Crystal record: Ga7P2Bi2Sb3 (R3m)

This crystal was built from In7P2As2Sb3 (R3m; itself made from InAs by substitution) by replacing In by Ga, then replacing As by Bi.

Structure relaxed by r2SCAN in the program VASP. Relaxed separately: PBEsol (VASP) and the machine-learned potential PET-OMat-S.

Computing times, on virtual CPUs of a shared Intel Xeon server
Method | k-points | One run
r2SCAN (VASP) | 7×7×7 | 3.7 min on 16 CPUs
PBEsol (VASP) | 7×7×7 | 2.9 min on 12 CPUs
PET-OMat-S | n/a | under 1 s on 1 CPU
One run is the wall time to compute the 14-atom cell from scratch, at fixed geometry with those k-points, plus any analysis of its bands, orbitals and charges, which differs between methods.

The formation energy's elemental references include orthorhombic P.

The crystal is trigonal, R3m (No. 160, hexagonal axes), with a = 4.248 Å, c = 73.000 Å. Its sites are P 3a (0, 0, 0.8601), 3a (0, 0, 0.2840); Bi 3a (0, 0, 0.4285), 3a (0, 0, 0.1467); Ga 3a (0, 0, 0.6753), 3a (0, 0, 0.3910), 3a (0, 0, 0.1095), 3a (0, 0, 0.8278), 3a (0, 0, 0.5358), 3a (0, 0, 0.2516), 3a (0, 0, 0.9596); Sb 3a (0, 0, 0.9961), 3a (0, 0, 0.7117), 3a (0, 0, 0.5722).

Property | Method and value
Formation energy (eV/atom) | r2SCAN gives −0.165, PBEsol gives −0.070, PET-OMat-S gives −0.090
Volume per atom (Å³) | r2SCAN gives 27.16, PBEsol gives 26.89, PET-OMat-S gives 28.30
Bulk modulus (GPa) | PET-OMat-S gives 45

It has no band gap in r2SCAN.

At 0 K, PET-OMat-S finds no imaginary vibration in a supercell of 56 atoms.